Crystal record: Ge2H7N3O2 (P-1)

Ge2H7N3O2 was derived from C2H7N3O2 (P-1) by replacing C by Ge.

Our DFT code relaxed the cell in r2SCAN+D3(BJ), with our DFT code's soft PAW datasets, plane waves to 500 eV, Gaussian smearing of 0.02 eV. A copy was also relaxed with the hybrid HSE06+D3(BJ) (our DFT code).

Computing times, on virtual CPUs of a shared AMD EPYC server
Method | k-points | One run
r2SCAN+D3(BJ) (our DFT code) | 5×3×3 | 78 s on 1 CPU
r2SCAN+D3(BJ) (VASP) | 5×3×3 | not given
mBJ (VASP) | 5×3×3 | not given
TASK (VASP) | 5×3×3 | not given
DD-PBE0 (VASP) | 3×2×2 | not given
HSE06+D3(BJ) (our DFT code) | 4×3×3 | 1.7 min on 2 CPUs
One run is the wall time to compute the 28-atom cell from scratch, at fixed geometry with those k-points, plus any analysis of its bands, orbitals and charges, which differs between methods. One run of DD-PBE0 (VASP) leaves out the run for its permittivity. Semilocal runs correct the energies, forces and stresses of HSE06+D3(BJ) (our DFT code) for a coarse k-mesh, and a single run's time leaves them out.

An atom moved by 0.9 Å as the cell relaxed, so its bonds may not be those that it was built with. HSE06+D3(BJ) (our DFT code): In tests on layered crystals, this functional made a layer's own lattice about 1% too small, and put the layers about 3% too close. The HSE06+D3(BJ) k-mesh is coarse, which can put its gap about 0.05 eV off.

Band gap (eV): r2SCAN+D3(BJ) gives 3.66, HSE06+D3(BJ) gives 4.87
Formation energy (eV/atom): r2SCAN+D3(BJ) gives −0.112, HSE06+D3(BJ) gives −0.099
Volume per atom (Å³): r2SCAN+D3(BJ) gives 10.61, HSE06+D3(BJ) gives 10.73

In r2SCAN+D3(BJ) the gap is indirect; the valence edge is mainly O p and N p. The hybrid DD-PBE0 in the program VASP disagrees on the band gap, giving 6.28 eV.

At 0 K, rVV10 in our DFT code finds no imaginary vibration at the zone centre.

The crystal is triclinic, P-1 (No. 2), with a = 4.618 Å, b = 6.723 Å, c = 10.089 Å, α = 71.6°, β = 88.9°, γ = 88.5°. Its sites are H 2i (0.471, 0.069, 0.3320), 2i (0.866, 0.169, 0.4650), 2i (0.403, 0.266, 0.6625), 2i (0.141, 0.530, 0.3885), 2i (0.172, 0.579, 0.0942), 2i (0.223, 0.821, 0.1019), 2i (0.494, 0.697, 0.0496); Ge 2i (0.689, 0.235, 0.3316), 2i (0.430, 0.560, 0.3102); N 2i (0.048, 0.136, 0.1601), 2i (0.931, 0.306, 0.1726), 2i (0.319, 0.676, 0.1168); O 2i (0.216, 0.145, 0.0569), 2i (0.003, 0.957, 0.2478).